Relaxed structures: GaAlN2

In GaAlN2, every Ga atom was replaced by B, Sc or In. Each began in the structure of GaAlN2, and the atoms and the lattice relaxed within its symmetry.

BAlN2 (P3m1), relaxed in PBE:
{"group": "P3m1", "cell": {"a": 2.86, "c": 9.395}, "sites": [["Al", "1a", 0, 0, 0.7351], ["Al", "1c", "2/3", "1/3", 0.0135], ["B", "1a", 0, 0, 0.2722], ["B", "1c", "2/3", "1/3", 0.495], ["N", "1a", 0, 0, 0.4375], ["N", "1a", 0, 0, 0.9337], ["N", "1c", "2/3", "1/3", 0.216], ["N", "1c", "2/3", "1/3", 0.657]]}

ScAlN2 (P3m1), relaxed in PBE:
{"group": "P3m1", "cell": {"a": 3.322, "c": 10.495}, "sites": [["Al", "1a", 0, 0, 0.7619], ["Al", "1c", "2/3", "1/3", 0.9907], ["N", "1a", 0, 0, 0.4386], ["N", "1a", 0, 0, 0.9437], ["N", "1c", "2/3", "1/3", 0.1712], ["N", "1c", "2/3", "1/3", 0.7122], ["Sc", "1a", 0, 0, 0.235], ["Sc", "1c", "2/3", "1/3", 0.5066]]}

InAlN2 (P3m1), relaxed in PBE:
{"group": "P3m1", "cell": {"a": 3.344, "c": 10.955}, "sites": [["Al", "1a", 0, 0, 0.7661], ["Al", "1c", "2/3", "1/3", 0.9886], ["In", "1a", 0, 0, 0.2381], ["In", "1c", "2/3", "1/3", 0.5149], ["N", "1a", 0, 0, 0.4361], ["N", "1a", 0, 0, 0.9388], ["N", "1c", "2/3", "1/3", 0.1604], ["N", "1c", "2/3", "1/3", 0.717]]}

InAlN2 (P3m1), held on the lattice of GaAlN2, relaxed in PBE:
{"group": "P3m1", "cell": {"a": 3.173, "c": 10.276}, "sites": [["Al", "1a", 0, 0, 0.7649], ["Al", "1c", "2/3", "1/3", 0.9843], ["In", "1a", 0, 0, 0.2382], ["In", "1c", "2/3", "1/3", 0.518], ["N", "1a", 0, 0, 0.4364], ["N", "1a", 0, 0, 0.9398], ["N", "1c", "2/3", "1/3", 0.1582], ["N", "1c", "2/3", "1/3", 0.7202]]}
